Zr2Ru3PdSi3 (Amm2)

The starting structure is that of ZrRuSi (P-62m), with 1/3 of the Zr replaced by Pd in one ordered arrangement.

We optimised the atoms and lattice with plane-wave r2SCAN in our DFT code, keeping the symmetry. We then ran the hybrid HSE06 (our DFT code) on the result. For comparison we relaxed it with PBEsol (our DFT code) and the machine-learned potential MACE-MPA-0.

Computing times, on virtual CPUs of a shared Intel Xeon server
Method | k-points | One run
r2SCAN (our DFT code) | 8×6×6 | 4.4 min on 1 CPU
r2SCAN (VASP) | 8×6×6 | not given
PBEsol (our DFT code) | 8×6×6 | 2.8 min on 1 CPU
MS-PBEl (VASP) | 8×6×6 | not given
HSE06 (our DFT code) | 8×6×6 | 4.1 min on 6 CPUs
HSE12 (our DFT code) | 8×6×6 | 4.3 min on 6 CPUs
MACE-MPA-0 | n/a | under 1 s on 1 CPU
PBEsol+DMFT (w2dynamics) | 10×6×6 | not given
One run is the wall time to compute the 9-atom cell from scratch, at fixed geometry with those k-points, plus any analysis of its bands, orbitals and charges, which differs between methods. DMFT's k-points and times are for primitive cells, which can have fewer atoms, and one run covers its bands and all the iterations of its loop.

HSE06 tends to make a metal's bands too wide and its moments too large, so a GGA is often nearer to measurement. The density of states is a broadened average over interpolated bands, and can be 20% or more from the value at the Fermi level itself.

The crystal is orthorhombic (Amm2). Its primitive cell in extended XYZ format, in Å:
9
Lattice="3.764 0 0 0 5.4414 3.3338 0 -5.4414 3.3338" pbc="T T T"
Si 1.882 0 6.539
Si 0 -1.655 3.387
Si 0 1.655 3.387
Zr 1.882 2.262 1.421
Zr 1.882 -2.262 1.421
Ru 0 -4.041 2.495
Ru 0 4.041 2.495
Ru 0 0 1.613
Pd 1.882 0 3.914

Property | r2SCAN | HSE06 | PBEsol | MACE-MPA-0
Formation energy (eV/atom) | −0.796 | n/a | −0.804 | −0.789
Volume per atom (Å³) | 15.17 | n/a | 14.92 | 15.37
Bulk modulus (GPa) | n/a | n/a | 213 | 193
Density of states at E_F (states/eV per atom) | 0.63 | 0.47 | 0.67 | n/a
Shear modulus (GPa) | n/a | n/a | 78 | 71
Debye temperature from elasticity (K) | n/a | n/a | 414 | 396
Highest phonon at Γ (cm⁻¹) | n/a | n/a | 407 | 380

It has no band gap in r2SCAN. It has none in HSE06 or HSE12 either. Dynamical mean-field theory (PBEsol+DMFT in w2dynamics; U = 5.1 eV and J = 0.7 eV on Pd d; U = 4.7 eV and J = 0.62 eV on Ru d) describes the paramagnet at 600 K. Such results depend on U and J. The paramagnet is a Fermi liquid. It has a mass enhancement of 1.1 and no large unscreened d moment.

At 0 K, PBEsol finds an imaginary vibration in a supercell of 144 atoms, which may only come from too few k-points.